Monoclinic Cr2Cl5 from first principles

The starting structure is that of Cr2F5 (C2/c), with F replaced by Cl.

PBE: plane-wave DFT (our DFT code), gave the structure
HSE03: hybrid DFT (VASP), at the PBE geometry
MACE-MPA-0: machine-learned potential, relaxed for itself
r2SCAN: meta-GGA DFT (our DFT code), at the PBE geometry

Computing times, on virtual CPUs of a shared Intel Xeon (Granite Rapids) server
Method | k-points | One run
PBE (our DFT code) | 4×4×3 | 2.1 min on 2 CPUs
r2SCAN (our DFT code) | 4×4×3 | 3 min on 2 CPUs
HSE03 (VASP) | 2×2×2 | not given
MACE-MPA-0 | n/a | under 1 s on 1 CPU
One run is the wall time to compute the 14-atom cell from scratch, at fixed geometry with those k-points, plus any analysis of its bands, orbitals and charges, which differs between methods.

Bulk Cr2Cl5 was computed with parallel spins. At its relaxed geometry under PBE, the lower of two antiparallel starts ends within 15 meV per magnetic atom, so the true order is left open.

data_Cr2Cl5
_symmetry_space_group_name_H-M 'C2/c'
_symmetry_Int_Tables_number 15
_cell_length_a 9.865
_cell_length_b 8.907
_cell_length_c 8.608
_cell_angle_alpha 90
_cell_angle_beta 121.34
_cell_angle_gamma 90
loop_
_atom_site_label
_atom_site_fract_x
_atom_site_fract_y
_atom_site_fract_z
Cl1 0.3395 0.4994 0.0479
Cl2 0 0.3359 0.25
Cl3 0.3661 0.2137 0.318
Cr1 0.25 0.25 0
Cr2 0.25 0.75 0

At 0 K, PBE finds a vibration that is very soft or unstable.

Property | PBE | HSE03 | MACE-MPA-0 | r2SCAN
Band gap (eV) | 0.26 | 1.46 | n/a | 0.52
Formation energy (eV/atom) | −0.967 | n/a | −1.032 | n/a
Spin moment per atom (μB) | 1.00 | 1.00 | n/a | 1.00
Volume per atom (Å³) | 23.07 | n/a | 23.47 | n/a
Highest TO phonon at Γ (cm⁻¹) | 305 | n/a | 302 | n/a

The PBE gap is so narrow that the bands may be crossed or inverted. Local-orbital LDA in the program CP2K disagrees on the volume per atom, giving 20.28 Å³.